Crystal record: MnFe3Pd (I4mm)

This crystal was modelled from MnFe3Ni (Fmm2; itself made from Fe by substitution) by replacing Ni by Pt, then replacing Pt by Pd.

How was it computed?
The geometry is from PBEsol (VASP, 500 eV cutoff) under symmetry constraints. Single-point runs followed with TASK (VASP). Values from the machine-learned potential PET-OMat-S follow a separate relaxation.

Computing times, on virtual CPUs of a shared Intel Xeon server
Method | k-points | One run
PBEsol (VASP) | 12×12×12 | not given
TASK (VASP) | 12×12×12 | not given
r2SCAN (VASP) | 12×12×12 | not given
PET-OMat-S | n/a | under 1 s on 1 CPU
PBEsol+DMFT (w2dynamics) | 16×16×16 | 20 min on 16 CPUs
One run is the wall time to compute the 5-atom cell from scratch, at fixed geometry with those k-points, plus any analysis of its bands, orbitals and charges, which differs between methods. DMFT's k-points and times are for primitive cells, which can have fewer atoms, and one run covers its bands and all the iterations of its loop.

The formation energy's elemental references include antiferromagnetic fcc Mn. TASK is a meta-GGA for band gaps, whose exchange depends strongly on the kinetic energy density, with LDA correlation. The spins were started parallel, and another order may lie lower.

Where are the atoms?
data_MnFe3Pd
_symmetry_space_group_name_H-M 'I4mm'
_symmetry_Int_Tables_number 107
_cell_length_a 2.847
_cell_length_b 2.847
_cell_length_c 15.086
_cell_angle_alpha 90
_cell_angle_beta 90
_cell_angle_gamma 90
loop_
_atom_site_label
_atom_site_fract_x
_atom_site_fract_y
_atom_site_fract_z
Mn1 0 0 0.0105
Fe1 0 0 0.6065
Fe2 0 0 0.1961
Fe3 0 0 0.7887
Pd1 0 0 0.3982

What does the calculation predict?
Property | Method and value
Formation energy (eV/atom) | PBEsol gives 0.082, PET-OMat-S gives 0.033
Spin moment per atom (μB) | PBEsol gives 2.19, TASK gives 2.53
Volume per atom (Å³) | PBEsol gives 12.23, PET-OMat-S gives 12.94
Bulk modulus (GPa) | PET-OMat-S gives 118

It has no band gap in PBEsol, and the states at the Fermi level are mainly Fe d and Mn d. Dynamical mean-field theory (PBEsol+DMFT in w2dynamics; U = 6.6 eV and J = 0.82 eV on Fe d; U = 6 eV and J = 0.76 eV on Mn d; U = 5.1 eV and J = 0.7 eV on Pd d) describes the paramagnet at 600 K. Such results depend on U and J. The paramagnet is a bad metal, in which d electrons of Mn and Fe scatter too strongly to form quasiparticles, so it has no mass enhancement. It has unscreened d moments of up to 3.5 μB.

What is known of its stability?
At 0 K, PET-OMat-S finds no imaginary vibration in a supercell of 80 atoms. In PBEsol it is unstable against its elements.